Relaxed structures: TiO2

One point defect at a time was put into TiO2: O vacancy; H interstitial. The perfect cell has 24 atoms. Its lattice was held, and the atoms relaxed.

A neutral O vacancy in TiO2 (P42/mnm), 24-atom cell, relaxed in PBEsol (VASP):
{"group": "Imm2", "cell": {"a": 6.497, "b": 11.77, "c": 6.497}, "sites": [["O", "2a", 0, 0, 0.3446], ["O", "2b", 0, 0.5, 0.2991], ["O", "2b", 0, 0.5, 0.7035], ["O", "4d", 0, 0.2517, 0.6937], ["O", "4d", 0, 0.2603, 0.2919], ["O", "8e", 0.1925, 0.1193, 0.9976], ["O", "8e", 0.2026, 0.3746, 0.0006], ["Ti", "2a", 0, 0, 0.0607], ["Ti", "2b", 0, 0.5, 0.004], ["Ti", "4d", 0, 0.1473, 0.4759], ["Ti", "4d", 0, 0.2499, 0.9864], ["Ti", "4d", 0, 0.3828, 0.502]]}
